Relaxed structures: MoPt2Si3

One point defect at a time was put into MoPt2Si3: Pt vacancy (5-fold site); Si interstitial. The perfect cell has 24 atoms. Its lattice was held, and the atoms relaxed.

A neutral Pt vacancy (5-fold site) in MoPt2Si3 (Pmc21), 24-atom cell, relaxed in PBEsol (VASP):
23
Lattice="-3.4924 0 -5.4654 3.4924 0 -5.4654 0 -9.1396 0" pbc="T T T"
Mo 0 -3.628 -10.928
Si 0 -7.856 -9.195
Mo 0 -5.522 -8.24
Pt 0 -2.63 -8.182
Pt -1.703 -0.278 -8.168
Pt 1.703 -0.278 -8.168
Si -1.777 -7.083 -7.17
Si 1.777 -7.083 -7.17
Si -1.764 -4.002 -7.23
Si 1.764 -4.002 -7.23
Si 0 -1.101 -6.316
Pt 0 -6.552 -5.472
Pt -1.839 -8.802 -5.429
Pt 1.839 -8.802 -5.429
Mo 0 -3.622 -5.444
Si -1.794 -5.252 -4.562
Si 1.794 -5.252 -4.562
Si -1.753 -2.035 -4.44
Si 1.753 -2.035 -4.44
Si 0 -8.021 -3.574
Mo 0 -5.525 -2.732
Pt 0 -2.626 -2.741
Si 0 -1.162 -0.868

A neutral Si interstitial in MoPt2Si3 (Pmc21), 24-atom cell, relaxed in PBEsol (VASP):
25
Lattice="-3.4924 0 -5.4654 3.4924 0 -5.4654 0 -9.1396 0" pbc="T T T"
Si -0.055 -7.919 -9.126
Pt -0.234 -2.497 -8.291
Mo 0.055 -5.427 -8.158
Si 1.696 -3.503 -7.562
Si 1.696 -7.269 -7.497
Si -1.796 -7.022 -7.293
Si -1.796 -3.97 -6.972
Si -0.037 -1.013 -6.406
Si 1.696 -5.355 -6.136
Pt -1.796 -8.783 -5.531
Pt 1.696 -8.608 -5.541
Pt -3.383 -6.451 -5.467
Pt -0.209 -6.451 -5.467
Mo 0.125 -3.477 -5.545
Mo 3.267 -3.477 -5.545
Si -1.796 -1.996 -4.66
Si 1.696 -1.729 -4.664
Si -1.796 -4.908 -4.552
Si 1.696 -4.3 -3.881
Si -0.045 -7.919 -3.661
Pt 0.134 -2.497 -2.826
Pt -1.796 -0.371 -2.847
Pt 1.696 -0.159 -2.784
Mo -0.154 -5.427 -2.693
Si -0.063 -1.013 -0.94
